Relaxed structures: PbO

A uniaxial stress strained PbO along [100]. Positive strain is tensile. The atoms and the rest of the lattice relaxed, so that the only stress is the imposed one.

PbO (P4/nmm), relaxed in r2SCAN+rVV10 (our DFT code):
{"group": "P4/nmm", "origin": 2, "cell": {"a": 3.978, "c": 5.011}, "sites": [["O", "2a", 0.25, 0.75, 0], ["Pb", "2c", 0.25, 0.25, 0.7636]]}

PbO (P4/nmm), relaxed in LDA (our DFT code):
{"group": "P4/nmm", "origin": 2, "cell": {"a": 3.944, "c": 4.89}, "sites": [["O", "2a", 0.25, 0.75, 0], ["Pb", "2c", 0.25, 0.25, 0.7591]]}

PbO (P4/nmm), -2% uniaxial strain along [100], relaxed in r2SCAN+rVV10 (our DFT code):
{"group": "Pmmn", "origin": 2, "cell": {"a": 3.899, "b": 4.058, "c": 5.013}, "sites": [["O", "2a", 0.25, 0.25, 0.0086], ["Pb", "2b", 0.25, 0.75, 0.2362]]}

PbO (P4/nmm), -2% uniaxial strain along [100], relaxed in rVV10 (VASP):
{"group": "Pmmn", "origin": 2, "cell": {"a": 4.006, "b": 4.167, "c": 4.991}, "sites": [["O", "2a", 0.25, 0.25, 0.0091], ["Pb", "2b", 0.25, 0.75, 0.2396]]}

PbO (P4/nmm), -2% uniaxial strain along [100], relaxed in LDA (our DFT code):
{"group": "Pmmn", "origin": 2, "cell": {"a": 3.865, "b": 4.017, "c": 4.897}, "sites": [["O", "2a", 0.25, 0.25, 0.0085], ["Pb", "2b", 0.25, 0.75, 0.2407]]}

PbO (P4/nmm), -1% uniaxial strain along [100], relaxed in r2SCAN+rVV10 (our DFT code):
{"group": "Pmmn", "origin": 2, "cell": {"a": 3.939, "b": 4.018, "c": 5.012}, "sites": [["O", "2a", 0.25, 0.25, 0.0043], ["Pb", "2b", 0.25, 0.75, 0.2363]]}

PbO (P4/nmm), -1% uniaxial strain along [100], relaxed in rVV10 (VASP):
{"group": "Pmmn", "origin": 2, "cell": {"a": 4.047, "b": 4.127, "c": 4.989}, "sites": [["O", "2a", 0.25, 0.25, 0.0045], ["Pb", "2b", 0.25, 0.75, 0.2397]]}

PbO (P4/nmm), -1% uniaxial strain along [100], relaxed in LDA (our DFT code):
{"group": "Pmmn", "origin": 2, "cell": {"a": 3.905, "b": 3.981, "c": 4.893}, "sites": [["O", "2a", 0.25, 0.25, 0.0042], ["Pb", "2b", 0.25, 0.75, 0.2408]]}

PbO (P4/nmm), +1% uniaxial strain along [100], relaxed in r2SCAN+rVV10 (our DFT code):
{"group": "Pmmn", "origin": 2, "cell": {"a": 3.939, "b": 4.018, "c": 5.011}, "sites": [["O", "2a", 0.25, 0.25, 0.0042], ["Pb", "2b", 0.25, 0.75, 0.2363]]}

PbO (P4/nmm), +1% uniaxial strain along [100], relaxed in rVV10 (VASP):
{"group": "Pmmn", "origin": 2, "cell": {"a": 4.048, "b": 4.129, "c": 4.987}, "sites": [["O", "2a", 0.25, 0.25, 0.0046], ["Pb", "2b", 0.25, 0.75, 0.2397]]}

PbO (P4/nmm), +1% uniaxial strain along [100], relaxed in LDA (our DFT code):
{"group": "Pmmn", "origin": 2, "cell": {"a": 3.908, "b": 3.983, "c": 4.887}, "sites": [["O", "2a", 0.25, 0.25, 0.0042], ["Pb", "2b", 0.25, 0.75, 0.2409]]}

PbO (P4/nmm), +2% uniaxial strain along [100], relaxed in r2SCAN+rVV10 (our DFT code):
{"group": "Pmmn", "origin": 2, "cell": {"a": 3.901, "b": 4.058, "c": 5.01}, "sites": [["O", "2a", 0.25, 0.25, 0.0084], ["Pb", "2b", 0.25, 0.75, 0.2362]]}

PbO (P4/nmm), +2% uniaxial strain along [100], relaxed in rVV10 (VASP):
{"group": "Pmmn", "origin": 2, "cell": {"a": 4.01, "b": 4.17, "c": 4.985}, "sites": [["O", "2a", 0.25, 0.25, 0.009], ["Pb", "2b", 0.25, 0.75, 0.2396]]}

PbO (P4/nmm), +2% uniaxial strain along [100], relaxed in LDA (our DFT code):
{"group": "Pmmn", "origin": 2, "cell": {"a": 3.872, "b": 4.023, "c": 4.885}, "sites": [["O", "2a", 0.25, 0.25, 0.0084], ["Pb", "2b", 0.25, 0.75, 0.2408]]}

PbO (P4/nmm), +2% uniaxial strain along [100], other dimensions held, relaxed in r2SCAN+rVV10 (our DFT code):
{"group": "Pmmn", "origin": 2, "cell": {"a": 3.979, "b": 4.058, "c": 5.011}, "sites": [["O", "2a", 0.25, 0.25, 0.0042], ["Pb", "2b", 0.25, 0.75, 0.2336]]}

PbO (P4/nmm), +2% uniaxial strain along [100], other dimensions held, relaxed in rVV10 (VASP):
{"group": "Pmmn", "origin": 2, "cell": {"a": 4.088, "b": 4.17, "c": 4.988}, "sites": [["O", "2a", 0.25, 0.25, 0.0046], ["Pb", "2b", 0.25, 0.75, 0.2369]]}

PbO (P4/nmm), +2% uniaxial strain along [100], other dimensions held, relaxed in LDA (our DFT code):
{"group": "Pmmn", "origin": 2, "cell": {"a": 3.944, "b": 4.023, "c": 4.89}, "sites": [["O", "2a", 0.25, 0.25, 0.0043], ["Pb", "2b", 0.25, 0.75, 0.238]]}
